Relaxed structures: Sn2GeSe6

One point defect at a time was put into Sn2GeSe6: Se vacancy (next to 1 Ge and 2 Sn); Ge-on-Se antisite (next to 1 Ge and 2 Sn); Ge-on-Sn antisite. The perfect cell has 27 atoms. Its lattice was held, and the atoms relaxed.

A neutral Se vacancy (next to 1 Ge and 2 Sn) in Sn2GeSe6 (C2/m), 27-atom cell, relaxed in PBE+D3(BJ) (VASP):
26
Lattice="6.8301 -5.6507 0.1545 6.8301 5.6507 0.1545 -2.3742 0 8.5532" pbc="T T T"
Ge 6.766 -3.77 0.171
Se 1.788 0 0.177
Ge 6.766 3.77 0.171
Se 8.64 -1.883 0.329
Se 8.64 1.883 0.329
Se 6.429 -3.695 2.774
Se 6.429 3.695 2.774
Sn 1.466 0 2.853
Sn 8.605 -2.061 2.961
Sn 8.605 2.061 2.961
Se 3.563 -1.75 3.204
Se 3.563 1.75 3.204
Se 10.306 0 3.28
Se 0.996 0 5.549
Se 7.848 -1.835 5.565
Se 7.848 1.835 5.565
Sn 2.911 -1.893 5.903
Sn 2.911 1.893 5.903
Sn 9.812 0 6.029
Se 4.866 -3.741 6.142
Se 4.866 3.741 6.142
Se 4.836 0 6.222
Se 2.472 -1.986 8.539
Se 2.472 1.986 8.539
Ge 4.337 0 8.668
Se 9.411 0 8.702

A neutral Ge-on-Se antisite (next to 1 Ge and 2 Sn) in Sn2GeSe6 (C2/m), 27-atom cell, relaxed in PBE+D3(BJ) (VASP):
27
Lattice="6.8301 -5.6507 0.1545 6.8301 5.6507 0.1545 -2.3742 0 8.5532" pbc="T T T"
Ge 6.793 -3.816 0.233
Ge 6.793 3.816 0.233
Se 8.87 -2.009 0.296
Se 1.814 0 0.296
Se 8.87 2.009 0.296
Ge 5.634 0 1.414
Se 6.347 -3.69 2.829
Se 6.347 3.69 2.829
Sn 8.462 -1.952 3.041
Sn 1.387 0 2.97
Sn 8.462 1.952 3.041
Se 3.437 -1.814 3.259
Se 10.343 0 3.348
Se 3.437 1.814 3.259
Se 7.833 -1.844 5.73
Se 0.98 0 5.66
Se 7.833 1.844 5.73
Sn 2.928 -1.885 5.964
Se 4.942 0 6.018
Sn 2.928 1.885 5.964
Sn 9.808 0 6.072
Se 4.885 -3.758 6.207
Se 4.885 3.758 6.207
Ge 5.203 0 8.431
Se 2.454 -1.975 8.639
Se 2.454 1.975 8.639
Se 9.418 0 8.76

A neutral Ge-on-Sn antisite in Sn2GeSe6 (C2/m), 27-atom cell, relaxed in PBE+D3(BJ) (VASP):
27
Lattice="6.8301 -5.6507 0.1545 6.8301 5.6507 0.1545 -2.3742 0 8.5532" pbc="T T T"
Se 1.806 0 0.181
Se 8.643 -1.883 0.336
Se 8.643 1.883 0.336
Se 6.389 -3.766 2.708
Se 6.397 0 2.713
Se 6.389 3.766 2.708
Sn 1.478 0 2.871
Sn 8.325 -1.875 3.041
Sn 8.325 1.875 3.041
Se 3.419 -1.883 3.139
Se 3.419 1.883 3.139
Se 10.262 0 3.412
Se 1.034 0 5.564
Sn 2.97 -1.897 5.833
Se 7.935 -1.796 5.751
Se 7.935 1.796 5.751
Sn 2.97 1.897 5.833
Ge 9.807 0 6.002
Se 4.834 -3.847 6.129
Se 4.834 3.847 6.129
Se 4.895 0 6.151
Se 2.641 -1.884 8.518
Se 2.641 1.884 8.518
Se 9.459 0 8.577
Ge 4.446 -3.775 8.693
Ge 4.46 0 8.705
Ge 4.446 3.775 8.693
